Relaxed structures: Zr2InC

Biaxial strain was applied to Zr2InC in the (0001) plane. Positive strain is tensile. Indices refer to the conventional cell of the ordered crystal (P63/mmc). The atoms and the rest of the lattice relaxed, so that the only stress is the imposed one.

Zr2InC (P63/mmc), relaxed in LDA (GPAW):
{"group": "P6_3/mmc", "cell": {"a": 3.299, "c": 14.748}, "sites": [["C", "2a", 0, 0, 0], ["In", "2d", "1/3", "2/3", 0.75], ["Zr", "4f", "1/3", "2/3", 0.0828]]}

Zr2InC (P63/mmc), -1% biaxial strain in the (0001) plane, relaxed in r2SCAN (VASP):
{"group": "P6_3/mmc", "cell": {"a": 3.328, "c": 15.125}, "sites": [["C", "2a", 0, 0, 0], ["In", "2d", "1/3", "2/3", 0.75], ["Zr", "4f", "1/3", "2/3", 0.0823]]}

Zr2InC (P63/mmc), -1% biaxial strain in the (0001) plane, relaxed in PBEsol (VASP):
{"group": "P6_3/mmc", "cell": {"a": 3.298, "c": 15.013}, "sites": [["C", "2a", 0, 0, 0], ["In", "2d", "1/3", "2/3", 0.75], ["Zr", "4f", "1/3", "2/3", 0.0825]]}

Zr2InC (P63/mmc), -1% biaxial strain in the (0001) plane, relaxed in LDA (GPAW):
{"group": "P6_3/mmc", "cell": {"a": 3.266, "c": 14.836}, "sites": [["C", "2a", 0, 0, 0], ["In", "2d", "1/3", "2/3", 0.75], ["Zr", "4f", "1/3", "2/3", 0.0829]]}

Zr2InC (P63/mmc), +1% biaxial strain in the (0001) plane, relaxed in r2SCAN (VASP):
{"group": "P6_3/mmc", "cell": {"a": 3.395, "c": 14.967}, "sites": [["C", "2a", 0, 0, 0], ["In", "2d", "1/3", "2/3", 0.75], ["Zr", "4f", "1/3", "2/3", 0.0821]]}

Zr2InC (P63/mmc), +1% biaxial strain in the (0001) plane, relaxed in PBEsol (VASP):
{"group": "P6_3/mmc", "cell": {"a": 3.365, "c": 14.848}, "sites": [["C", "2a", 0, 0, 0], ["In", "2d", "1/3", "2/3", 0.75], ["Zr", "4f", "1/3", "2/3", 0.0823]]}

Zr2InC (P63/mmc), +1% biaxial strain in the (0001) plane, relaxed in LDA (GPAW):
{"group": "P6_3/mmc", "cell": {"a": 3.332, "c": 14.662}, "sites": [["C", "2a", 0, 0, 0], ["In", "2d", "1/3", "2/3", 0.75], ["Zr", "4f", "1/3", "2/3", 0.0828]]}

Zr2InC (P63/mmc), +2% biaxial strain in the (0001) plane, relaxed in r2SCAN (VASP):
{"group": "P6_3/mmc", "cell": {"a": 3.429, "c": 14.89}, "sites": [["C", "2a", 0, 0, 0], ["In", "2d", "1/3", "2/3", 0.75], ["Zr", "4f", "1/3", "2/3", 0.0821]]}

Zr2InC (P63/mmc), +2% biaxial strain in the (0001) plane, relaxed in PBEsol (VASP):
{"group": "P6_3/mmc", "cell": {"a": 3.398, "c": 14.768}, "sites": [["C", "2a", 0, 0, 0], ["In", "2d", "1/3", "2/3", 0.75], ["Zr", "4f", "1/3", "2/3", 0.0822]]}

Zr2InC (P63/mmc), +2% biaxial strain in the (0001) plane, relaxed in LDA (GPAW):
{"group": "P6_3/mmc", "cell": {"a": 3.365, "c": 14.578}, "sites": [["C", "2a", 0, 0, 0], ["In", "2d", "1/3", "2/3", 0.75], ["Zr", "4f", "1/3", "2/3", 0.0827]]}

Zr2InC (P63/mmc), +2% biaxial strain in the (0001) plane, other dimensions held, relaxed in r2SCAN (VASP):
{"group": "P6_3/mmc", "cell": {"a": 3.429, "c": 15.05}, "sites": [["C", "2a", 0, 0, 0], ["In", "2d", "1/3", "2/3", 0.75], ["Zr", "4f", "1/3", "2/3", 0.0815]]}

Zr2InC (P63/mmc), +2% biaxial strain in the (0001) plane, other dimensions held, relaxed in PBEsol (VASP):
{"group": "P6_3/mmc", "cell": {"a": 3.398, "c": 14.929}, "sites": [["C", "2a", 0, 0, 0], ["In", "2d", "1/3", "2/3", 0.75], ["Zr", "4f", "1/3", "2/3", 0.0816]]}

Zr2InC (P63/mmc), +2% biaxial strain in the (0001) plane, other dimensions held, relaxed in LDA (GPAW):
{"group": "P6_3/mmc", "cell": {"a": 3.365, "c": 14.748}, "sites": [["C", "2a", 0, 0, 0], ["In", "2d", "1/3", "2/3", 0.75], ["Zr", "4f", "1/3", "2/3", 0.0821]]}
